Relaxed structures: LuGa2AlO6

In LuGa2AlO6, every O atom was replaced by S or Se. Each began in the structure of LuGa2AlO6, and the atoms and the lattice relaxed within its symmetry.

LuGa2AlO6 (R3), relaxed in PBE (VASP):
{"group": "R3", "cell": {"a": 5.135, "c": 13.781}, "sites": [["Al", "3a", 0, 0, 0.6508], ["Ga", "3a", 0, 0, 0.1425], ["Ga", "3a", 0, 0, 0.3521], ["Lu", "3a", 0, 0, 0.8679], ["O", "9b", 0.0116, 0.3093, 0.7441], ["O", "9b", 0.0136, 0.6139, 0.9181]]}

LuGa2AlS6 (R3), relaxed in PBE (VASP):
{"group": "R3", "cell": {"a": 6.328, "c": 17.148}, "sites": [["Al", "3a", 0, 0, 0.6538], ["Ga", "3a", 0, 0, 0.1394], ["Ga", "3a", 0, 0, 0.3442], ["Lu", "3a", 0, 0, 0.8579], ["S", "9b", 0.0018, 0.309, 0.748], ["S", "9b", 0.0181, 0.6318, 0.9203]]}
